Relaxed structures: Ba2NF

In Ba2NF, every Ba atom was replaced by Mg, Ca or Sr. Each began in the structure of Ba2NF, and the atoms and the lattice relaxed within its symmetry.

Ba2NF (R-3m), relaxed in LDA (ABINIT):
{"group": "R-3m", "cell": {"a": 3.92, "c": 19.462}, "sites": [["Ba", "6c", 0, 0, 0.2565], ["F", "3b", 0, 0, 0.5], ["N", "3a", 0, 0, 0]]}

Ba2NF (R-3m), relaxed in BLYP (SIESTA):
{"group": "R-3m", "cell": {"a": 4.092, "c": 20.535}, "sites": [["Ba", "6c", 0, 0, 0.2587], ["F", "3b", 0, 0, 0.5], ["N", "3a", 0, 0, 0]]}

Mg2NF (R-3m), unstable to distortion according to a learned potential, relaxed in LDA (ABINIT):
{"group": "R-3m", "cell": {"a": 3.127, "c": 15.022}, "sites": [["F", "3b", 0, 0, 0.5], ["Mg", "6c", 0, 0, 0.266], ["N", "3a", 0, 0, 0]]}

Mg2NF (R-3m), unstable to distortion according to a learned potential, relaxed in BLYP (SIESTA):
{"group": "R-3m", "cell": {"a": 3.226, "c": 15.742}, "sites": [["F", "3b", 0, 0, 0.5], ["Mg", "6c", 0, 0, 0.2674], ["N", "3a", 0, 0, 0]]}

Ca2NF (R-3m), relaxed in r2SCAN (VASP):
{"group": "R-3m", "cell": {"a": 3.529, "c": 17.121}, "sites": [["Ca", "6c", 0, 0, 0.2602], ["F", "3b", 0, 0, 0.5], ["N", "3a", 0, 0, 0]]}

Ca2NF (R-3m), relaxed in LDA (ABINIT):
{"group": "R-3m", "cell": {"a": 3.444, "c": 16.693}, "sites": [["Ca", "6c", 0, 0, 0.2592], ["F", "3b", 0, 0, 0.5], ["N", "3a", 0, 0, 0]]}

Ca2NF (R-3m), relaxed in BLYP (SIESTA):
{"group": "R-3m", "cell": {"a": 3.578, "c": 17.616}, "sites": [["Ca", "6c", 0, 0, 0.2615], ["F", "3b", 0, 0, 0.5], ["N", "3a", 0, 0, 0]]}

Sr2NF (R-3m), relaxed in r2SCAN (VASP):
{"group": "R-3m", "cell": {"a": 3.776, "c": 18.363}, "sites": [["F", "3b", 0, 0, 0.5], ["N", "3a", 0, 0, 0], ["Sr", "6c", 0, 0, 0.2587]]}

Sr2NF (R-3m), relaxed in LDA (ABINIT):
{"group": "R-3m", "cell": {"a": 3.69, "c": 17.903}, "sites": [["F", "3b", 0, 0, 0.5], ["N", "3a", 0, 0, 0], ["Sr", "6c", 0, 0, 0.2577]]}

Sr2NF (R-3m), relaxed in BLYP (SIESTA):
{"group": "R-3m", "cell": {"a": 3.837, "c": 18.942}, "sites": [["F", "3b", 0, 0, 0.5], ["N", "3a", 0, 0, 0], ["Sr", "6c", 0, 0, 0.26]]}

Sr2NF (R-3m), held on the lattice of Ba2NF, relaxed in PBEsol (Quantum ESPRESSO):
{"group": "R-3m", "cell": {"a": 3.96, "c": 19.884}, "sites": [["F", "3b", 0, 0, 0.5], ["N", "3a", 0, 0, 0], ["Sr", "6c", 0, 0, 0.2639]]}

Sr2NF (R-3m), held on the lattice of Ba2NF, relaxed in LDA (ABINIT):
{"group": "R-3m", "cell": {"a": 3.92, "c": 19.462}, "sites": [["F", "3b", 0, 0, 0.5], ["N", "3a", 0, 0, 0], ["Sr", "6c", 0, 0, 0.2628]]}

Sr2NF (R-3m), held on the lattice of Ba2NF, relaxed in BLYP (SIESTA):
{"group": "R-3m", "cell": {"a": 4.092, "c": 20.535}, "sites": [["F", "3b", 0, 0, 0.5], ["N", "3a", 0, 0, 0], ["Sr", "6c", 0, 0, 0.2646]]}
